Relaxed structures from a DFT study of In on Al's site in Al2O3 (R-3c); In relaxed off the site

They can include metastable forms, forms that only their symmetry keeps from distorting, and reference structures, such as a clean host or a free molecule. Many lattices were held, and may come from another functional.

A supercell with the defect (31 Al, 1 In and 48 O atoms, charge -2), relaxed in r2SCAN:
80
Lattice="-4.7539 -8.2341 0 -9.5079 0 0 -4.7539 -2.7447 -8.6536" pbc="T T T"
Al -14.261 -8.234 -8.425
Al -9.516 -8.175 -8.422
Al -7.178 -4.153 -8.423
Al -11.831 -4.138 -8.422
O -13.455 -9.545 -7.552
O -8.344 -9.171 -7.564
O -11.162 -8.354 -7.568
O -15.799 -8.273 -7.553
O -13.527 -6.882 -7.552
O -8.759 -6.69 -7.586
O -10.924 -5.537 -7.586
O -6.197 -5.49 -7.569
O -13.282 -4.656 -7.565
O -8.84 -4.238 -7.586
O -11.161 -2.621 -7.568
O -6.898 -2.638 -7.567
In -4.752 -2.743 -7.285
Al -11.901 -6.869 -6.735
Al -7.116 -6.873 -6.735
Al -9.505 -2.727 -6.735
Al -9.508 -5.489 -6.263
Al -16.643 -9.589 -6.221
Al -11.898 -9.619 -6.222
Al -14.245 -5.494 -6.221
O -14.993 -9.713 -5.376
O -12.616 -8.13 -5.376
O -7.838 -8.091 -5.362
O -15.175 -6.862 -5.376
O -10.42 -6.862 -5.411
O -12.595 -5.636 -5.361
O -7.862 -5.594 -5.411
O -10.241 -4.014 -5.411
O -8.089 -2.744 -5.362
O -10.322 -9.659 -5.306
O -5.489 -4.112 -5.305
O -12.709 -2.697 -5.302
Al -9.512 -8.235 -4.566
Al -11.883 -4.113 -4.564
Al -7.127 -4.121 -4.565
Al -14.262 -8.234 -4.54
Al -4.753 -2.745 -4.226
Al -11.886 -6.864 -4.081
Al -7.129 -6.862 -4.081
Al -9.508 -2.743 -4.081
O -8.79 -6.96 -3.253
O -11.141 -5.375 -3.253
O -8.592 -4.132 -3.254
O -3.824 -4.104 -3.251
O -6.395 -2.869 -3.252
O -4.041 -1.259 -3.252
O -10.975 -8.21 -3.211
O -6.206 -8.232 -3.225
O -13.534 -6.977 -3.225
O -6.42 -5.398 -3.211
O -11.128 -2.861 -3.21
O -8.785 -1.257 -3.225
Al -9.507 -5.49 -2.406
Al -4.74 -5.477 -2.419
Al -7.127 -1.391 -2.419
Al -2.394 -1.367 -2.419
Al -14.262 -8.234 -1.855
Al -9.526 -8.238 -1.948
Al -11.879 -4.101 -1.948
Al -7.119 -4.131 -1.948
O -12.574 -8.338 -1.081
O -7.89 -8.349 -1.148
O -10.239 -6.745 -1.098
O -5.508 -6.722 -1.081
O -12.792 -5.462 -1.148
O -8.056 -5.496 -1.098
O -10.228 -4.23 -1.098
O -5.476 -4.22 -1.086
O -7.843 -2.66 -1.15
O -3.116 -2.635 -1.086
O -10.443 -1.409 -1.08
O -5.669 -1.382 -1.085
Al -7.2 -6.877 -0.225
Al -11.864 -6.794 -0.224
Al -9.46 -2.798 -0.224
Al -4.754 -2.744 -0.238

A supercell with the defect (63 Al, 1 In and 96 O atoms, charge -2), relaxed in r2SCAN:
160
Lattice="9.5079 -5.4894 -4.3268 0 10.9788 -4.3268 9.5079 5.4894 4.3268" pbc="T T T"
In 9.508 5.49 -7.282
Al 9.516 2.749 -6.216
Al 7.13 6.852 -6.216
Al 11.877 6.867 -6.216
O 8.78 -1.461 -5.413
O 8.576 1.362 -5.402
O 11.177 2.6 -5.371
O 6.171 5.489 -5.371
O 13.548 6.746 -5.402
O 15.891 8.335 -5.414
O 6.4 8.36 -5.403
O 11.175 8.379 -5.371
O 3.852 9.595 -5.414
O 8.768 4.124 -5.295
O 11.06 5.532 -5.295
O 8.695 6.813 -5.295
Al 9.518 0.024 -4.569
Al 7.13 4.112 -4.553
Al 11.89 4.119 -4.553
Al 4.77 8.214 -4.569
Al 9.504 8.238 -4.553
Al 14.236 8.231 -4.569
Al 9.508 5.49 -4.21
Al 9.501 -2.68 -4.095
Al 7.13 1.375 -4.083
Al 11.891 1.374 -4.092
Al 4.752 5.483 -4.092
Al 14.26 5.487 -4.083
Al 2.436 9.58 -4.095
Al 7.134 9.606 -4.083
Al 11.88 9.611 -4.092
Al 16.586 9.569 -4.096
O 10.23 -1.182 -3.256
O 12.811 0.002 -3.253
O 3.104 5.373 -3.253
O 3.368 8.2 -3.256
O 14.925 9.451 -3.256
O 12.609 11.094 -3.253
O 10.697 -3.672 -3.244
O 7.846 -2.85 -3.246
O 5.478 -1.232 -3.25
O 8.041 0.006 -3.241
O 5.48 1.269 -3.248
O 10.233 1.29 -3.246
O 7.837 2.832 -3.202
O 12.62 2.856 -3.241
O 5.672 4.111 -3.241
O 10.44 4.128 -3.228
O 15.177 4.111 -3.248
O 7.863 5.363 -3.228
O 12.645 5.371 -3.202
O 17.344 5.361 -3.249
O 5.508 6.961 -3.246
O 10.221 6.977 -3.228
O 14.99 6.961 -3.241
O 12.782 8.217 -3.246
O 17.561 8.22 -3.246
O 8.041 8.266 -3.202
O 0.979 9.041 -3.244
O 5.493 9.502 -3.241
O 10.232 9.501 -3.241
O 3.117 11.099 -3.246
O 7.867 11.088 -3.248
O 16.849 11.1 -3.244
O 5.701 12.34 -3.25
Al 7.128 -1.373 -2.401
Al 11.89 -1.397 -2.425
Al 4.755 2.75 -2.407
Al 14.257 2.744 -2.407
Al 9.508 2.768 -2.411
Al 2.353 6.87 -2.425
Al 7.15 6.85 -2.411
Al 11.865 6.851 -2.411
Al 16.641 6.86 -2.401
Al 4.754 10.982 -2.401
Al 9.511 10.975 -2.407
Al 14.281 10.996 -2.424
Al 4.755 0.002 -1.928
Al 9.513 0.014 -1.93
Al 14.245 0.001 -1.947
Al 2.387 4.132 -1.947
Al 7.143 4.122 -1.927
Al 11.875 4.125 -1.927
Al 16.637 4.117 -1.928
Al 4.763 8.223 -1.93
Al 9.506 8.222 -1.927
Al 14.247 8.232 -1.93
Al 7.132 12.35 -1.928
Al 11.892 12.336 -1.947
O 8.589 -1.357 -1.078
O 13.342 -1.356 -1.074
O 1.693 -0.099 -1.083
O 6.403 -0.105 -1.083
O 11.157 -0.098 -1.089
O 15.878 -0.111 -1.147
O 4.05 1.493 -1.091
O 8.785 1.487 -1.078
O 13.515 1.494 -1.11
O 18.255 1.516 -1.083
O 6.227 2.746 -1.077
O 1.473 2.773 -1.147
O 10.96 2.752 -1.081
O 15.697 2.761 -1.091
O 4.044 4.017 -1.11
O 8.781 4.009 -1.066
O 13.524 4.02 -1.077
O 1.663 5.592 -1.074
O 6.411 5.601 -1.081
O 11.154 5.6 -1.066
O 15.905 5.598 -1.084
O 3.844 6.855 -1.089
O 8.589 6.86 -1.066
O 13.336 6.865 -1.078
O 6.403 8.117 -1.078
O 11.152 8.116 -1.081
O 15.897 8.118 -1.078
O 4.037 9.708 -1.078
O 8.772 9.703 -1.077
O 13.522 9.712 -1.089
O 6.215 10.975 -1.083
O 10.964 10.958 -1.11
O 8.776 12.214 -1.091
O 13.519 12.232 -1.074
O 11.173 13.806 -1.147
O 8.575 15.052 -1.083
Al 11.88 1.375 -0.254
Al 4.759 5.492 -0.254
Al 11.885 9.601 -0.254
Al 7.147 1.365 -0.241
Al 16.548 1.374 -0.225
Al 2.423 1.45 -0.225
Al 9.508 5.49 -0.212
Al 14.26 5.507 -0.241
Al 7.117 9.597 -0.241
Al 9.552 13.645 -0.225
Al 9.51 2.748 0.241
Al 4.823 2.763 0.231
Al 14.212 2.796 0.231
Al 7.132 6.859 0.241
Al 11.881 6.862 0.241
Al 9.489 10.91 0.231
O 10.42 1.362 1.065
O 15.037 1.489 1.103
O 7.861 2.633 1.082
O 3.279 2.701 1.103
O 12.578 2.651 1.051
O 10.226 4.231 1.092
O 5.515 4.25 1.051
O 8.059 5.497 1.092
O 12.806 5.491 1.082
O 10.239 6.741 1.092
O 5.477 6.764 1.065
O 7.858 8.344 1.082
O 12.627 8.343 1.065
O 10.431 9.567 1.051
O 10.207 12.278 1.103
Al 7.135 4.13 1.921
Al 11.872 4.114 1.921
Al 9.517 8.225 1.921
Al 9.508 5.49 2.474

A supercell with the defect (31 Al, 1 In and 48 O atoms, charge -2), relaxed in HSE06:
80
Lattice="-4.7509 -8.2288 0 -9.5018 0 0 -4.7509 -2.7429 -8.6486" pbc="T T T"
Al -14.252 -8.229 -8.421
Al -9.511 -8.168 -8.42
Al -7.174 -4.151 -8.42
Al -11.823 -4.134 -8.419
O -13.446 -9.539 -7.55
O -8.339 -9.164 -7.562
O -15.79 -8.268 -7.551
O -11.155 -8.348 -7.566
O -13.519 -6.876 -7.551
O -8.754 -6.684 -7.585
O -10.917 -5.533 -7.585
O -6.194 -5.487 -7.567
O -13.273 -4.654 -7.563
O -8.835 -4.235 -7.584
O -11.155 -2.619 -7.567
O -6.894 -2.636 -7.565
In -4.75 -2.741 -7.291
Al -11.894 -6.863 -6.735
Al -7.112 -6.869 -6.735
Al -9.498 -2.724 -6.735
Al -9.502 -5.485 -6.261
Al -16.632 -9.583 -6.218
Al -11.89 -9.612 -6.22
Al -14.236 -5.491 -6.218
O -14.983 -9.707 -5.375
O -12.608 -8.125 -5.375
O -7.833 -8.086 -5.361
O -15.166 -6.857 -5.375
O -10.414 -6.857 -5.41
O -12.587 -5.632 -5.36
O -7.857 -5.591 -5.411
O -10.235 -4.01 -5.411
O -8.084 -2.742 -5.361
O -10.315 -9.653 -5.307
O -5.487 -4.108 -5.306
O -12.702 -2.696 -5.303
Al -9.507 -8.229 -4.567
Al -11.875 -4.109 -4.565
Al -7.123 -4.119 -4.566
Al -14.253 -8.229 -4.54
Al -4.751 -2.743 -4.228
Al -11.878 -6.859 -4.081
Al -7.125 -6.857 -4.081
Al -9.502 -2.741 -4.081
O -8.785 -6.956 -3.254
O -11.134 -5.371 -3.254
O -8.587 -4.129 -3.255
O -3.821 -4.101 -3.253
O -6.392 -2.867 -3.253
O -4.039 -1.257 -3.253
O -10.969 -8.205 -3.211
O -6.202 -8.226 -3.226
O -13.525 -6.973 -3.225
O -6.416 -5.394 -3.212
O -11.121 -2.858 -3.21
O -8.78 -1.256 -3.226
Al -9.502 -5.486 -2.408
Al -4.736 -5.473 -2.422
Al -7.123 -1.39 -2.422
Al -2.394 -1.366 -2.422
Al -14.253 -8.229 -1.854
Al -9.521 -8.232 -1.949
Al -11.871 -4.097 -1.949
Al -7.115 -4.128 -1.949
O -7.886 -8.343 -1.151
O -12.784 -5.457 -1.15
O -7.838 -2.658 -1.152
O -12.566 -8.333 -1.083
O -10.233 -6.74 -1.1
O -5.505 -6.717 -1.083
O -8.05 -5.493 -1.101
O -10.221 -4.227 -1.1
O -5.473 -4.218 -1.088
O -3.114 -2.632 -1.089
O -10.437 -1.408 -1.083
O -5.667 -1.381 -1.088
Al -7.196 -6.873 -0.228
Al -11.857 -6.788 -0.226
Al -9.454 -2.795 -0.227
Al -4.751 -2.742 -0.242

A supercell with the defect (31 Al, 1 In and 48 O atoms, charge -2), relaxed in PBEsol:
80
Lattice="-4.7727 -8.2666 0 -9.5455 0 0 -4.7727 -2.7555 -8.6721" pbc="T T T"
Al -14.318 -8.267 -8.444
Al -9.558 -8.207 -8.441
Al -11.877 -4.15 -8.44
Al -7.204 -4.172 -8.442
O -13.501 -9.581 -7.57
O -8.382 -9.211 -7.579
O -11.21 -8.385 -7.588
O -15.865 -8.313 -7.571
O -13.586 -6.902 -7.57
O -8.796 -6.716 -7.606
O -10.967 -5.556 -7.606
O -6.222 -5.515 -7.588
O -13.337 -4.668 -7.58
O -8.873 -4.256 -7.605
O -11.204 -2.628 -7.588
O -6.919 -2.649 -7.583
In -4.771 -2.753 -7.315
Al -11.951 -6.892 -6.755
Al -7.147 -6.904 -6.755
Al -9.538 -2.737 -6.755
Al -9.546 -5.51 -6.276
Al -11.941 -9.654 -6.235
Al -16.709 -9.631 -6.233
Al -14.305 -5.514 -6.234
O -15.05 -9.754 -5.391
O -12.665 -8.159 -5.39
O -7.868 -8.124 -5.375
O -15.239 -6.889 -5.39
O -10.464 -6.888 -5.425
O -12.646 -5.659 -5.375
O -7.893 -5.62 -5.426
O -10.28 -4.027 -5.426
O -8.121 -2.753 -5.376
O -10.362 -9.698 -5.322
O -5.511 -4.126 -5.32
O -12.761 -2.708 -5.316
Al -14.318 -8.267 -4.557
Al -9.55 -8.267 -4.582
Al -11.929 -4.129 -4.58
Al -7.156 -4.138 -4.581
Al -4.772 -2.755 -4.241
Al -11.933 -6.891 -4.09
Al -7.158 -6.889 -4.09
Al -9.546 -2.754 -4.09
O -8.826 -6.989 -3.263
O -11.187 -5.394 -3.263
O -8.624 -4.148 -3.264
O -3.838 -4.119 -3.262
O -6.42 -2.882 -3.262
O -4.06 -1.262 -3.262
O -6.228 -8.264 -3.234
O -11.018 -8.241 -3.219
O -13.589 -7.007 -3.234
O -6.448 -5.418 -3.22
O -11.171 -2.874 -3.218
O -8.822 -1.259 -3.234
Al -9.545 -5.511 -2.418
Al -4.759 -5.497 -2.432
Al -7.154 -1.396 -2.432
Al -2.405 -1.374 -2.432
Al -9.563 -8.27 -1.952
Al -11.926 -4.118 -1.952
Al -7.148 -4.146 -1.952
Al -14.319 -8.266 -1.861
O -7.919 -8.385 -1.152
O -12.846 -5.484 -1.152
O -7.874 -2.666 -1.153
O -12.624 -8.372 -1.083
O -10.278 -6.77 -1.103
O -5.53 -6.748 -1.083
O -8.09 -5.516 -1.103
O -10.268 -4.249 -1.103
O -5.498 -4.238 -1.093
O -3.127 -2.644 -1.093
O -10.485 -1.414 -1.083
O -5.694 -1.386 -1.092
Al -7.228 -6.904 -0.23
Al -11.911 -6.821 -0.229
Al -9.498 -2.808 -0.229
Al -4.773 -2.755 -0.245
